Relaxed structures: C2H3N

In C2H3N, every N atom was replaced by P or As. Each began in the structure of C2H3N, and the atoms and the lattice relaxed within its symmetry.

C2H3N (Cmc21), relaxed in LDA (GPAW):
{"group": "Cmc2_1", "cell": {"a": 5.518, "b": 4.943, "c": 7.284}, "sites": [["C", "4a", 0, 0.0535, 0.1269], ["C", "4a", 0, 0.2748, 0.002], ["H", "4a", 0, 0.14, 0.5501], ["H", "8b", 0.1632, 0.0627, 0.2152], ["N", "4a", 0, 0.4543, 0.8995]]}

C2H3N (Cmc21), relaxed in vdW-DF3-opt1 (Quantum ESPRESSO):
{"group": "Cmc2_1", "cell": {"a": 5.73, "b": 5.076, "c": 7.52}, "sites": [["C", "4a", 0, 0.0592, 0.127], ["C", "4a", 0, 0.2757, 0.0025], ["H", "4a", 0, 0.1293, 0.554], ["H", "8b", 0.1566, 0.0703, 0.2119], ["N", "4a", 0, 0.45, 0.9015]]}

C2H3P (Cmc21), relaxed in HSE06+D3 (VASP) (doubtful: two programs disagree under rVV10):
{"group": "Cmc2_1", "cell": {"a": 6.56, "b": 5.765, "c": 9.119}, "sites": [["C", "4a", 0, 0.0645, 0.1255], ["C", "4a", 0, 0.2471, 0.0169], ["H", "4a", 0, 0.1064, 0.5732], ["H", "8b", 0.135, 0.0754, 0.1956], ["P", "4a", 0, 0.4426, 0.9021]]}

C2H3P (Cmc21), relaxed in rVV10 (our DFT code) (doubtful: two programs disagree under rVV10):
{"group": "Cmc2_1", "cell": {"a": 6.277, "b": 5.614, "c": 8.824}, "sites": [["C", "4a", 0, 0.061, 0.1264], ["C", "4a", 0, 0.2509, 0.0149], ["H", "4a", 0, 0.1154, 0.5715], ["H", "8b", 0.1419, 0.0706, 0.1999], ["P", "4a", 0, 0.4573, 0.8963]]}

C2H3P (Cmc21), relaxed in r2SCAN+D3(BJ) (our DFT code) (doubtful: two programs disagree under rVV10):
{"group": "Cmc2_1", "cell": {"a": 6.304, "b": 5.586, "c": 9.008}, "sites": [["C", "4a", 0, 0.061, 0.1261], ["C", "4a", 0, 0.2479, 0.0158], ["H", "4a", 0, 0.116, 0.574], ["H", "8b", 0.1404, 0.0726, 0.1973], ["P", "4a", 0, 0.4501, 0.8984]]}

C2H3P (Cmc21), relaxed in LDA (GPAW):
{"group": "Cmc2_1", "cell": {"a": 5.816, "b": 5.298, "c": 8.642}, "sites": [["C", "4a", 0, 0.0558, 0.1267], ["C", "4a", 0, 0.2505, 0.013], ["H", "4a", 0, 0.1345, 0.5724], ["H", "8b", 0.1541, 0.0663, 0.2026], ["P", "4a", 0, 0.4675, 0.8916]]}

C2H3P (Cmc21), relaxed in vdW-DF3-opt1 (Quantum ESPRESSO):
{"group": "Cmc2_1", "cell": {"a": 6.101, "b": 5.481, "c": 8.819}, "sites": [["C", "4a", 0, 0.0581, 0.1266], ["C", "4a", 0, 0.25, 0.0143], ["H", "4a", 0, 0.1242, 0.5725], ["H", "8b", 0.1466, 0.0689, 0.2003], ["P", "4a", 0, 0.4601, 0.8948]]}

C2H3As (Cmc21), relaxed in HSE06+D3 (VASP):
{"group": "Cmc2_1", "cell": {"a": 6.626, "b": 5.858, "c": 9.398}, "sites": [["As", "4a", 0, 0.4481, 0.8998], ["C", "4a", 0, 0.0625, 0.1258], ["C", "4a", 0, 0.2416, 0.0198], ["H", "4a", 0, 0.1062, 0.5756], ["H", "8b", 0.1337, 0.0734, 0.1939]]}

C2H3As (Cmc21), relaxed in rVV10 (our DFT code):
{"group": "Cmc2_1", "cell": {"a": 6.323, "b": 5.684, "c": 9.055}, "sites": [["As", "4a", 0, 0.4652, 0.8926], ["C", "4a", 0, 0.0597, 0.127], ["C", "4a", 0, 0.2458, 0.0173], ["H", "4a", 0, 0.1156, 0.5746], ["H", "8b", 0.141, 0.0696, 0.1987]]}

C2H3As (Cmc21), relaxed in r2SCAN+D3(BJ) (our DFT code):
{"group": "Cmc2_1", "cell": {"a": 6.368, "b": 5.692, "c": 9.198}, "sites": [["As", "4a", 0, 0.4585, 0.8956], ["C", "4a", 0, 0.062, 0.1266], ["C", "4a", 0, 0.2455, 0.0184], ["H", "4a", 0, 0.112, 0.5757], ["H", "8b", 0.1391, 0.0732, 0.1963]]}

C2H3As (Cmc21), relaxed in LDA (GPAW) (doubtful: it relaxed to a cell whose proportions differ from the given one's by over 8%):
{"group": "Cmc2_1", "cell": {"a": 5.821, "b": 5.375, "c": 8.934}, "sites": [["As", "4a", 0, 0.4777, 0.8899], ["C", "4a", 0, 0.0566, 0.1269], ["C", "4a", 0, 0.2467, 0.0158], ["H", "4a", 0, 0.1322, 0.5756], ["H", "8b", 0.1542, 0.0674, 0.2004]]}

C2H3As (Cmc21), relaxed in vdW-DF3-opt1 (Quantum ESPRESSO):
{"group": "Cmc2_1", "cell": {"a": 6.179, "b": 5.594, "c": 9.027}, "sites": [["As", "4a", 0, 0.4674, 0.8935], ["C", "4a", 0, 0.0574, 0.1268], ["C", "4a", 0, 0.2459, 0.0172], ["H", "4a", 0, 0.1212, 0.5737], ["H", "8b", 0.1449, 0.0673, 0.1988]]}
